Crystal record: Mg5HgSTeSe4 (Cm)

This crystal was modelled from Cd5HgSTe5 (Cm; itself made from CdTe by substitution) by replacing Cd by Mg, then replacing 80% of the Te by Se in an ordered pattern.

Method
We optimised the atoms and lattice with plane-wave PBEsol in VASP, keeping the symmetry. We then ran the hybrid HSE06@PBE (GPAW) on the result. For comparison we relaxed it with the machine-learned potential MACE-MPA-0.

Computing times, on virtual CPUs of a shared server
Method | k-points | One run
PBEsol (VASP) | 6×6×3 | not given
HSE06@PBE (GPAW) | 3×3×2 | 4.9 min on 4 CPUs
MACE-MPA-0 | n/a | under 1 s on 1 CPU
One run is the wall time to compute the 12-atom cell from scratch, at fixed geometry with those k-points, plus any analysis of its bands, orbitals and charges, which differs between methods.

Spin-orbit coupling is left out of the properties listed below, though the crystal holds Hg and Te. The formation energy's elemental references include the S8 molecule.

Structure
The crystal is monoclinic (Cm). Its primitive cell in fractional coordinates:
a, b, c = 4.264, 8.1, 10.093 Å; α, β, γ = 104.6°, 90°, 105.26°
S 0.4039 0.8077 0.926
Mg 0.5487 0.0974 0.1056
Mg 0.2784 0.5569 0.0338
Mg 0.2168 0.4337 0.4509
Mg 0.9559 0.9118 0.3954
Mg 0.8874 0.7749 0.7907
Se 0.6824 0.3648 0.9934
Se 0.0716 0.1432 0.2568
Se 0.0079 0.0158 0.6572
Se 0.7394 0.4788 0.6001
Te 0.3474 0.6948 0.3139
Hg 0.6101 0.2203 0.7263

Properties
Property | PBEsol | HSE06@PBE | MACE-MPA-0
Band gap (eV) | 1.32 | 2.24 | n/a
Formation energy (eV/atom) | −0.992 | n/a | −1.029
Volume per atom (Å³) | 27.05 | n/a | 28.31
Bulk modulus (GPa) | n/a | n/a | 43

In PBEsol the gap is direct; the valence edge is mainly Te p and Se p.

Stability
At 0 K, MACE-MPA-0 finds no imaginary vibration in a supercell of 24 atoms. Its PBEsol energy of mixing from Mg5HgSTe5 and Mg5HgSSe5 in the Cm structure is +22 meV/atom.